Relaxed structures: Zr5Sb3P

One point defect at a time was put into Zr5Sb3P: Sb vacancy; N interstitial. The perfect cell has 36 atoms. Its lattice was held, and the atoms relaxed.

A neutral Sb vacancy in Zr5Sb3P (P63/mcm), 36-atom cell, relaxed in r2SCAN:
{"group": "Amm2", "cell": {"a": 12.018, "b": 14.761, "c": 8.522}, "sites": [["P", "4c", 0.1248, 0, 0.9953], ["P", "4c", 0.3767, 0, 0.0026], ["Sb", "2b", 0.5, 0, 0.5996], ["Sb", "4c", 0.2371, 0, 0.4042], ["Sb", "4d", 0, 0.1992, 0.1979], ["Sb", "4e", 0.5, 0.2002, 0.1992], ["Sb", "8f", 0.2471, 0.199, 0.8001], ["Zr", "2a", 0, 0, 0.2552], ["Zr", "2b", 0.5, 0, 0.2513], ["Zr", "4c", 0.2546, 0, 0.7524], ["Zr", "4d", 0, 0.1257, 0.8752], ["Zr", "4e", 0.5, 0.1258, 0.8744], ["Zr", "8f", 0.1236, 0.1653, 0.4998], ["Zr", "8f", 0.2507, 0.1261, 0.1241], ["Zr", "8f", 0.374, 0.1659, 0.4985]]}

A neutral Sb vacancy in Zr5Sb3P (P63/mcm), 36-atom cell, relaxed in PBEsol:
{"group": "Amm2", "cell": {"a": 11.833, "b": 14.63, "c": 8.447}, "sites": [["P", "4c", 0.1233, 0, 0.0019], ["P", "4c", 0.3753, 0, 0.9964], ["Sb", "2a", 0, 0, 0.6006], ["Sb", "4c", 0.2608, 0, 0.4028], ["Sb", "4d", 0, 0.1999, 0.1991], ["Sb", "4e", 0.5, 0.1991, 0.1973], ["Sb", "8f", 0.253, 0.1989, 0.8006], ["Zr", "2a", 0, 0, 0.2523], ["Zr", "2b", 0.5, 0, 0.2544], ["Zr", "4c", 0.2462, 0, 0.7515], ["Zr", "4d", 0, 0.1261, 0.8741], ["Zr", "4e", 0.5, 0.1257, 0.8743], ["Zr", "8f", 0.126, 0.166, 0.4988], ["Zr", "8f", 0.2492, 0.1262, 0.1247], ["Zr", "8f", 0.3765, 0.1648, 0.5002]]}

A neutral N interstitial in Zr5Sb3P (P63/mcm), 36-atom cell, relaxed in r2SCAN:
37
Lattice="8.522 0 0 -4.261 7.3803 0 0 0 12.0179" pbc="T T T"
Sb 1.84 2.933 1.288
Zr 2.135 0.033 1.491
Sb 5.152 0.022 1.492
Zr -0.958 1.87 1.474
Sb -2.555 4.441 1.487
Zr 3.19 5.525 1.472
Zr 4.261 2.467 3.004
N 0 2.905 3.004
Zr 0 4.921 3.004
P 4.261 7.302 3.004
Sb 3.37 0.022 4.517
Zr 6.387 0.033 4.518
Zr 0.958 1.87 4.535
Sb 2.555 4.441 4.522
Zr -3.19 5.525 4.537
Sb 6.683 2.933 4.721
Zr -0.025 4.941 6.046
P 4.24 7.377 6.043
Zr 4.154 2.444 6.067
Sb 5.107 0.008 7.507
Sb 1.663 2.944 7.544
Sb 5.936 4.423 7.525
Zr 3.167 5.517 7.494
Zr -2.128 7.356 7.546
Zr 7.423 1.851 7.565
Zr 4.261 2.452 9.013
Zr 0 4.932 9.013
P 4.261 7.335 9.013
Sb 3.415 0.008 10.52
Zr 1.099 1.851 10.462
Sb -1.663 2.944 10.483
Sb 2.586 4.423 10.501
Zr -3.167 5.517 10.533
Zr 2.128 7.356 10.481
Zr 4.368 2.444 11.96
Zr 0.025 4.941 11.981
P -4.24 7.377 11.984

A neutral N interstitial in Zr5Sb3P (P63/mcm), 36-atom cell, relaxed in PBEsol:
37
Lattice="8.4467 0 0 -4.2234 7.3151 0 0 0 11.8326" pbc="T T T"
Sb 1.801 2.907 1.289
Zr -0.983 1.848 1.442
Zr 2.115 0.03 1.465
Sb 5.1 0.02 1.462
Sb -2.539 4.409 1.467
Zr 3.155 5.473 1.457
Zr 4.223 2.446 2.958
N 0 2.881 2.958
Zr 0 4.896 2.958
P 4.223 7.254 2.958
Sb 2.539 4.409 4.449
Sb 3.346 0.02 4.454
Zr 6.332 0.03 4.452
Zr 0.983 1.848 4.474
Zr -3.155 5.473 4.46
Sb 6.646 2.907 4.627
Zr 4.127 2.426 5.966
Zr -0.019 4.897 5.951
P 4.21 7.305 5.952
Sb 5.072 0.008 7.393
Zr 7.362 1.835 7.443
Sb 1.65 2.911 7.424
Sb 5.886 4.388 7.406
Zr 3.14 5.461 7.383
Zr -2.099 7.291 7.432
Zr 4.223 2.432 8.874
Zr 0 4.886 8.874
P 4.223 7.272 8.874
Zr 1.084 1.835 10.306
Sb -1.65 2.911 10.325
Sb 2.561 4.388 10.343
Zr 2.099 7.291 10.317
Sb 3.375 0.008 10.356
Zr -3.14 5.461 10.366
Zr 4.32 2.426 11.783
Zr 0.019 4.897 11.798
P -4.21 7.305 11.797
